Relaxed structures: In2Ga2Se3Te

One point defect at a time was put into In2Ga2Se3Te: Te-on-Se antisite (site 2 of 3); Te vacancy; Se-on-Te antisite. The perfect cell has 48 atoms. Its lattice was held, and the atoms relaxed.

In2Ga2Se3Te (Cm), relaxed in r2SCAN+D3(BJ):
{"group": "Cm", "cell": {"a": 16.767, "b": 3.977, "c": 6.902, "beta": 98.15}, "sites": [["Ga", "2a", 0.34, 0, 0.4364], ["Ga", "2a", 0.4891, 0, 0.482], ["In", "2a", 0.331, 0.5, 0.951], ["In", "2a", 0.4957, 0.5, 0.0122], ["Se", "2a", 0.0694, 0.5, 0.2104], ["Se", "2a", 0.2578, 0, 0.1064], ["Se", "2a", 0.274, 0.5, 0.5706], ["Te", "2a", 0.0698, 0, 0.6733]]}

In2Ga2Se3Te (Cm), relaxed in rVV10:
{"group": "Cm", "cell": {"a": 16.63, "b": 4.075, "c": 7.065, "beta": 98.26}, "sites": [["Ga", "2a", 0.3377, 0, 0.4377], ["Ga", "2a", 0.4913, 0, 0.4842], ["In", "2a", 0.3286, 0.5, 0.9492], ["In", "2a", 0.4981, 0.5, 0.011], ["Se", "2a", 0.0729, 0.5, 0.2106], ["Se", "2a", 0.2543, 0, 0.1055], ["Se", "2a", 0.2693, 0.5, 0.5701], ["Te", "2a", 0.0747, 0, 0.6741]]}

A neutral Te-on-Se antisite (site 2 of 3) in In2Ga2Se3Te (Cm), 48-atom cell, relaxed in r2SCAN+D3(BJ):
48
Lattice="7.4394 5.9653 6.7957 -7.4394 5.9653 -6.7957 -9.327 5.9653 6.8796" pbc="T T T"
Ga -10.54 7.954 -3.777
Ga -8.097 7.954 -3.422
Se -3.396 3.979 -2.932
Se -3.368 7.954 -2.904
Te -6.913 5.949 -2.161
Te -6.913 9.959 -2.161
In -2.8 3.996 -0.338
In -2.801 7.954 -0.304
In -11.164 9.933 -0.281
In -0.1 4.044 0.035
In -0.1 11.863 0.035
In -0.101 7.954 0.095
In -8.469 9.951 0.153
Se -4.182 5.965 0.754
Se -4.182 9.942 0.754
Se -12.53 11.924 0.78
Te 1.133 1.988 1.439
Se 0.965 5.983 1.436
Se 0.965 9.925 1.436
Se -7.417 7.954 1.483
Se -7.413 11.949 1.473
Ga -3.1 5.963 2.996
Ga -11.484 7.954 3.034
Ga -3.1 9.945 2.996
Ga -11.475 11.929 3.035
Ga -0.641 5.962 3.295
Ga -9.026 7.954 3.342
Ga -0.641 9.946 3.295
Ga -9.02 11.941 3.326
Se -4.337 3.979 3.926
Se 4.044 5.963 3.864
Se -4.331 7.954 3.918
Se -4.337 11.928 3.926
Te -7.847 5.95 4.612
Te 0.534 7.954 4.588
Te -7.847 9.957 4.612
Te -7.864 13.919 4.652
In 4.639 5.946 6.458
In -3.727 7.954 6.507
In -3.725 11.94 6.514
In -1.026 7.954 6.906
In -1.03 11.922 6.949
Se 3.308 7.954 7.547
Se -5.091 9.948 7.576
Se -5.11 13.919 7.58
Se 0.027 9.924 8.269
Ga -4.036 9.944 9.831
Ga -1.581 9.932 10.122

A neutral Te-on-Se antisite (site 2 of 3) in In2Ga2Se3Te (Cm), 48-atom cell, relaxed in rVV10:
48
Lattice="7.3577 6.1123 6.9314 -7.3577 6.1123 -6.9314 -9.2721 6.1123 7.069" pbc="T T T"
Ga -10.489 8.15 -3.823
Ga -7.994 8.15 -3.461
Se -3.438 4.078 -2.996
Se -3.403 8.15 -2.961
Te -6.769 6.098 -2.188
Te -6.769 10.202 -2.188
In -2.821 4.095 -0.35
In -2.811 8.15 -0.311
In -11.105 10.176 -0.266
In -0.068 4.146 0.024
In -0.068 12.153 0.024
In -0.057 8.15 0.089
In -8.357 10.195 0.173
Se -4.208 6.115 0.78
Se -4.208 10.185 0.78
Se -12.479 12.217 0.83
Te 1.158 2.037 1.466
Se 1.009 6.127 1.465
Se -7.303 8.15 1.544
Se 1.009 10.172 1.465
Se -7.297 12.242 1.532
Ga -3.124 6.11 3.087
Ga -3.124 10.19 3.087
Ga -11.441 8.15 3.15
Ga -11.428 12.222 3.152
Ga -0.611 6.108 3.389
Ga -0.611 10.192 3.389
Ga -8.92 12.235 3.447
Ga -8.93 8.15 3.464
Se 3.919 6.109 3.936
Se -4.393 4.079 4.028
Se -4.384 8.15 4.021
Se -4.393 12.221 4.028
Te 0.598 8.15 4.695
Te -7.717 6.097 4.75
Te -7.717 10.202 4.75
Te -7.731 14.262 4.79
In 4.536 6.093 6.582
In -3.746 8.15 6.659
In -3.747 12.236 6.665
In -0.992 8.15 7.062
In -0.999 12.217 7.105
Se 3.196 8.15 7.706
Se -5.122 10.195 7.762
Se -5.147 14.262 7.765
Se 0.06 10.17 8.464
Ga -4.07 10.19 10.084
Ga -1.562 10.177 10.379

A neutral Te vacancy in In2Ga2Se3Te (Cm), 48-atom cell, relaxed in r2SCAN+D3(BJ):
47
Lattice="7.4394 5.9653 6.7957 -7.4394 5.9653 -6.7957 -9.327 5.9653 6.8796" pbc="T T T"
Ga -8.184 7.797 -3.326
Se -3.335 3.969 -2.881
Se -3.335 7.962 -2.881
Te -6.943 9.874 -2.173
In -8.289 5.965 -0.614
In -2.725 3.958 -0.291
In -2.725 7.973 -0.291
In -11.183 9.956 -0.251
In -0.057 11.931 0.079
In -0.019 3.902 0.154
In -0.019 8.028 0.154
In -8.48 9.958 0.169
Se -4.114 5.965 0.724
Se -4.139 9.948 0.755
Se -12.568 11.931 0.829
Se -7.48 7.819 1.273
Se 0.997 5.965 1.443
Se -7.4 11.931 1.518
Se 0.91 1.884 1.633
Se 0.91 10.046 1.633
Ga -3.092 5.965 2.993
Ga -11.472 7.935 3.021
Ga -3.214 10.021 3.057
Ga -11.455 11.931 3.061
Ga -3.214 13.84 3.057
Ga -9.002 7.885 3.223
Ga -0.627 5.965 3.287
Ga -9.001 11.931 3.391
Ga -0.745 10.099 3.47
Se -4.328 3.984 3.933
Se 4.049 5.965 3.884
Se -4.328 7.947 3.933
Se -4.528 11.931 3.933
Te -7.817 5.965 4.621
Te 0.497 8.021 4.623
Te -7.855 9.871 4.622
Te -7.855 13.99 4.622
In 4.676 5.965 6.467
In -3.744 7.939 6.545
In -3.632 11.931 6.499
In -1.04 7.938 6.965
Se 3.3 7.948 7.55
Se -5.09 9.961 7.575
Se -5.09 13.9 7.575
Se -0.04 10.077 8.068
Ga -4.032 9.961 9.817
Ga -1.563 10.011 10.018

A neutral Te vacancy in In2Ga2Se3Te (Cm), 48-atom cell, relaxed in rVV10:
47
Lattice="7.3577 6.1123 6.9314 -7.3577 6.1123 -6.9314 -9.2721 6.1123 7.069" pbc="T T T"
In -7.366 6.112 -6.844
Ga -8.085 8.067 -3.408
Se -3.391 4.076 -2.936
Se -3.391 8.149 -2.936
Te -6.784 10.136 -2.194
In -8.087 6.112 -0.642
In -2.74 4.061 -0.302
In -2.74 8.163 -0.302
In -11.125 10.194 -0.225
In 0.022 4.008 0.138
In 0.022 8.217 0.138
In -8.367 10.196 0.191
Se -4.152 6.112 0.749
Se -4.171 10.191 0.773
Se -12.522 12.225 0.88
Se -7.359 8.021 1.346
Se 1.043 6.112 1.476
Se -7.292 12.225 1.576
Se 0.972 1.947 1.656
Se 0.972 10.278 1.656
Ga -3.12 6.112 3.081
Ga -11.437 8.14 3.136
Ga -3.262 10.26 3.138
Ga -3.262 14.189 3.138
Ga -11.413 12.225 3.182
Ga -8.913 8.087 3.34
Ga -0.6 6.112 3.377
Ga -0.728 10.27 3.524
Ga -8.906 12.225 3.513
Se -4.391 4.084 4.037
Se 3.927 6.112 3.968
Se -4.391 8.14 4.037
Se -4.551 12.225 4.06
Te 0.573 8.201 4.737
Te -7.701 6.112 4.755
Te -7.721 10.118 4.757
Te -7.721 14.332 4.757
In 4.589 6.112 6.599
In -3.767 8.143 6.706
In -3.586 12.225 6.711
In -1.009 8.141 7.123
Se 3.187 8.146 7.704
Se -5.139 10.204 7.767
Se -5.139 14.245 7.767
Se -0.002 10.316 8.277
Ga -4.08 10.197 10.068
Ga -1.555 10.25 10.271

A neutral Se-on-Te antisite in In2Ga2Se3Te (Cm), 48-atom cell, relaxed in r2SCAN+D3(BJ):
48
Lattice="7.4394 5.9653 6.7957 -7.4394 5.9653 -6.7957 -9.327 5.9653 6.8796" pbc="T T T"
Ga -10.54 7.935 -3.79
Ga -8.085 7.885 -3.458
Se -3.373 3.977 -2.91
Se -3.373 7.953 -2.91
Se -7.106 5.965 -2.235
Te -6.909 9.912 -2.193
In -2.769 3.972 -0.317
In -2.769 7.958 -0.317
In -11.169 9.947 -0.281
In -0.065 3.954 0.109
In -0.065 7.977 0.109
In -8.466 9.951 0.132
In -0.074 11.931 0.08
Se -4.147 5.965 0.736
Se -4.151 9.943 0.749
Se -12.543 11.931 0.794
Se 0.98 5.965 1.433
Se -7.417 7.932 1.435
Se 0.965 1.958 1.478
Se 0.965 9.972 1.478
Se -7.411 11.931 1.488
Ga -3.083 5.965 2.99
Ga -11.473 7.953 3.036
Ga -3.101 9.96 3.006
Ga -11.471 11.931 3.044
Ga -0.623 5.965 3.296
Ga -9.012 7.942 3.317
Ga -0.646 10.011 3.338
Ga -9.015 11.931 3.353
Se -4.316 3.977 3.917
Se 4.061 5.965 3.879
Se -4.316 7.954 3.917
Se -4.369 11.931 3.914
Te -7.837 5.965 4.634
Te 0.53 7.984 4.603
Te -7.848 9.926 4.641
Te -7.848 13.935 4.641
In 4.66 5.965 6.473
In -3.729 7.949 6.515
In -3.738 11.931 6.496
In -1.021 11.931 6.835
In -1.026 7.945 6.927
Se 3.289 7.953 7.545
Se -5.1 9.942 7.582
Se -5.1 13.919 7.582
Se 0.022 9.963 8.231
Ga -4.034 9.943 9.832
Ga -1.573 9.954 10.113

A neutral Se-on-Te antisite in In2Ga2Se3Te (Cm), 48-atom cell, relaxed in rVV10:
48
Lattice="7.3577 6.1123 6.9314 -7.3577 6.1123 -6.9314 -9.2721 6.1123 7.069" pbc="T T T"
Ga -10.478 8.131 -3.835
Ga -7.968 8.08 -3.498
Se -3.422 4.077 -2.972
Se -3.422 8.148 -2.972
Se -6.952 6.112 -2.259
Te -6.762 10.157 -2.219
In -2.788 4.072 -0.329
In -2.788 8.153 -0.329
In -11.111 10.191 -0.265
In -0.03 4.052 0.102
In -0.03 8.172 0.102
In -0.032 12.225 0.075
In -8.354 10.195 0.151
Se -4.179 6.112 0.76
Se -4.176 10.189 0.776
Se -12.498 12.225 0.843
Se 1.011 2.009 1.507
Se 1.024 6.112 1.462
Se -7.302 8.13 1.496
Se 1.011 10.216 1.507
Se -7.299 12.225 1.547
Ga -3.109 6.112 3.077
Ga -3.121 10.206 3.096
Ga -11.434 8.151 3.153
Ga -11.432 12.225 3.161
Ga -0.593 6.112 3.389
Ga -8.917 8.139 3.438
Ga -0.611 10.257 3.433
Ga -8.921 12.225 3.475
Se -4.37 4.074 4.017
Se 3.935 6.112 3.954
Se -4.37 8.151 4.017
Se -4.419 12.225 4.018
Te 0.596 8.18 4.712
Te -7.711 6.112 4.769
Te -7.72 10.171 4.779
Te -7.72 14.278 4.779
In 4.566 6.112 6.599
In -3.761 12.225 6.65
In -3.754 8.146 6.666
In -0.988 12.225 6.992
In -0.996 8.142 7.082
Se 3.182 8.148 7.708
Se -5.138 10.187 7.767
Se -5.138 14.262 7.767
Se 0.055 10.207 8.427
Ga -4.076 10.186 10.084
Ga -1.559 10.198 10.369
